Relaxed structures: LiNbO2

Films of LiNbO2 with (11-20) faces were cut to different thicknesses. Each has the bulk's composition, and bare surfaces. The in-plane lattice was held at the bulk's, and all atoms relaxed.

The (11-20) surface of LiNbO2 (P63/mmc), 4.3 Å film, relaxed in PBEsol (Quantum ESPRESSO):
24
Lattice="10.3919 0 0 0 5.0087 0 0 0 15.8914" pbc="T T F"
O 6.391 1.026 6.499
O 9.197 1.026 6.499
O 1.195 3.983 6.499
O 4.001 3.983 6.499
Nb 2.598 0.264 6.607
Li 0 2.504 6.606
Li 5.196 2.504 6.606
Nb 7.794 4.745 6.607
Li 0 0 7.946
Li 5.196 0 7.946
O 1.327 1.453 7.946
O 3.869 1.453 7.946
Nb 7.794 1.95 7.946
Nb 2.598 3.058 7.946
O 6.523 3.556 7.946
O 9.065 3.556 7.946
Nb 2.598 0.264 9.284
Li 0 2.504 9.285
Li 5.196 2.504 9.285
Nb 7.794 4.745 9.284
O 6.391 1.026 9.393
O 9.197 1.026 9.393
O 1.195 3.983 9.393
O 4.001 3.983 9.393

The (11-20) surface of LiNbO2 (P63/mmc), 5.8 Å film, relaxed in PBEsol (Quantum ESPRESSO):
32
Lattice="10.3919 0 0 0 5.0087 0 0 0 17.337" pbc="T T F"
O 6.424 0.989 6.542
O 9.164 0.989 6.542
O 1.228 4.02 6.542
O 3.968 4.02 6.542
Nb 2.598 0.388 6.637
Nb 7.794 4.621 6.637
Li 0 2.504 6.719
Li 5.196 2.504 6.719
Li 0 0 7.781
Li 5.196 0 7.781
O 1.306 1.432 7.943
O 3.89 1.432 7.943
Nb 7.794 1.955 7.864
Nb 2.598 3.053 7.864
O 6.502 3.576 7.943
O 9.086 3.576 7.943
O 6.502 1.072 9.394
O 9.086 1.072 9.394
O 1.306 3.937 9.394
O 3.89 3.937 9.394
Nb 2.598 0.549 9.473
Nb 7.794 4.46 9.473
Li 0 2.504 9.556
Li 5.196 2.504 9.556
Li 0 0 10.618
Li 5.196 0 10.618
Nb 7.794 2.116 10.7
Nb 2.598 2.892 10.7
O 1.228 1.516 10.795
O 3.968 1.516 10.795
O 6.424 3.493 10.795
O 9.164 3.493 10.795

The (11-20) surface of LiNbO2 (P63/mmc), 7.2 Å film, relaxed in PBEsol (Quantum ESPRESSO):
40
Lattice="10.3919 0 0 0 5.0087 0 0 0 18.7827" pbc="T T F"
O 6.427 0.949 6.536
O 9.161 0.949 6.536
O 1.231 4.059 6.536
O 3.965 4.059 6.536
Nb 2.598 0.418 6.614
Nb 7.794 4.591 6.614
Li 0 2.504 6.67
Li 5.196 2.504 6.67
Li 0 0 7.859
Li 5.196 0 7.859
O 1.299 1.483 7.942
O 3.897 1.483 7.942
Nb 7.794 1.906 7.887
Nb 2.598 3.103 7.887
O 6.495 3.525 7.942
O 9.093 3.525 7.942
Nb 2.598 0.639 9.391
O 6.512 1.054 9.391
O 9.076 1.054 9.391
Li 0 2.504 9.391
Li 5.196 2.504 9.391
O 1.316 3.955 9.391
O 3.88 3.955 9.391
Nb 7.794 4.369 9.391
O 1.299 1.483 10.841
O 3.897 1.483 10.841
O 6.495 3.525 10.841
O 9.093 3.525 10.841
Li 0 0 10.924
Li 5.196 0 10.924
Nb 7.794 1.906 10.896
Nb 2.598 3.103 10.896
Li 0 2.504 12.113
Li 5.196 2.504 12.113
Nb 2.598 0.418 12.168
O 6.427 0.949 12.247
O 9.161 0.949 12.247
O 1.231 4.059 12.247
O 3.965 4.059 12.247
Nb 7.794 4.591 12.168
